Relaxed structures: Ga2Al2As3P

The amount of Si in Ga2Al2As3P was varied, by putting it in place of one As atom (site 3 of 3) in cells of 32 and 16 atoms. In each cell the atoms and the lattice relaxed.

Si substituting for As (site 3 of 3) in Ga2Al2As3P (Pm), 8.33% Si, relaxed in PBEsol (VASP):
32
Lattice="0 6.8674 -6.5571 0 6.8616 6.551 7.865 0.0029 -6.5541" pbc="T T T"
As 7.854 9.138 -10.666
Ga 7.789 4.583 -9.841
Al 5.899 7.975 -9.737
As 3.924 4.56 -7.389
P 5.899 8.036 -7.354
As 7.859 11.433 -7.416
Ga 7.856 2.243 -6.571
Al 1.957 5.779 -6.58
Al 5.899 5.781 -6.587
Ga 3.929 9.124 -6.567
As 3.943 2.27 -4.109
As 1.935 5.735 -4.119
As 5.899 5.739 -4.125
As 3.917 9.143 -4.107
Si 5.899 12.621 -4.141
Ga 3.918 4.559 -3.299
Ga 4.008 11.444 -3.29
Al 1.955 8.001 -3.202
Al 5.899 8.014 -3.223
As 3.938 4.566 -0.859
P 1.967 1.155 -0.816
As 0.008 4.557 -0.834
P 1.965 8.019 -0.819
P 5.899 8.02 -0.848
Al 1.975 5.776 -0.026
Al 5.899 5.787 -0.002
Ga 0.003 9.121 -0.013
Ga 3.941 9.105 -0.02
As 1.997 5.732 2.435
As 0.015 9.14 2.447
Ga 0.015 4.557 3.255
Al 1.977 7.998 3.352

Si substituting for As (site 3 of 3) in Ga2Al2As3P (Pm), 8.33% Si, relaxed in LDA (GPAW):
32
Lattice="0 6.8235 -6.5177 0 6.8194 6.5133 7.8256 0.0021 -6.5155" pbc="T T T"
As 7.816 9.075 -10.597
Ga 7.753 4.552 -9.78
Al 5.869 7.927 -9.682
As 7.821 11.367 -7.368
As 3.904 4.536 -7.339
P 5.869 7.977 -7.315
Ga 7.817 2.232 -6.529
Al 1.948 5.739 -6.539
Al 5.869 5.741 -6.545
Ga 3.909 9.071 -6.524
As 3.923 2.251 -4.079
As 1.925 5.701 -4.098
As 5.869 5.706 -4.103
As 3.897 9.078 -4.078
Si 5.869 12.548 -4.122
Ga 3.897 4.533 -3.28
Ga 3.986 11.371 -3.267
Al 1.946 7.949 -3.185
Al 5.869 7.963 -3.208
As 3.917 4.543 -0.85
P 1.957 1.14 -0.817
As 0.009 4.534 -0.824
P 1.956 7.962 -0.819
P 5.869 7.963 -0.849
Al 1.965 5.737 -0.023
Al 5.869 5.748 -0.005
Ga 0.004 9.069 -0.008
Ga 3.922 9.052 -0.015
As 1.988 5.699 2.418
As 0.016 9.076 2.438
Ga 0.016 4.531 3.236
Al 1.967 7.947 3.33

Si substituting for As (site 3 of 3) in Ga2Al2As3P (Pm), 16.7% Si, relaxed in PBEsol (VASP):
16
Lattice="3.9351 0.0001 -6.5898 3.9351 -0.0001 6.5898 -3.9351 -6.8134 0" pbc="T T T"
Si 1.968 -1.107 -4.183
As -0.018 -4.563 -4.134
Ga 3.874 -2.253 -3.297
Al 1.968 -5.678 -3.242
P 1.968 -5.662 -0.858
As -0.008 -2.286 -0.856
As 3.943 -2.286 -0.856
P -1.968 -5.663 -0.788
Ga 0.015 -4.586 -0.013
Ga 3.921 -4.586 -0.013
Al 1.968 -1.1 -0.014
Al 5.903 -1.073 -0.016
As 0.018 -4.563 2.456
As 1.968 -1.149 2.456
Ga 3.997 -2.253 3.293
Al 1.968 -5.698 3.425

Si substituting for As (site 3 of 3) in Ga2Al2As3P (Pm), 16.7% Si, relaxed in LDA (GPAW):
16
Lattice="3.9155 -0.0006 -6.5525 3.9155 0.0006 6.5525 -3.9155 -6.7721 -0.0007" pbc="T T T"
Si 1.958 -1.094 -4.166
As -0.018 -4.542 -4.107
Ga 3.857 -2.243 -3.277
Al 1.958 -5.646 -3.229
P 1.958 -5.633 -0.862
P -1.958 -5.634 -0.789
As -0.007 -2.265 -0.847
As 3.923 -2.265 -0.847
Ga 0.015 -4.553 -0.009
Ga 3.9 -4.553 -0.009
Al 1.958 -1.095 -0.012
Al 5.873 -1.067 -0.019
As 0.018 -4.542 2.445
As 1.958 -1.139 2.438
Ga 3.974 -2.242 3.275
Al 1.958 -5.663 3.404
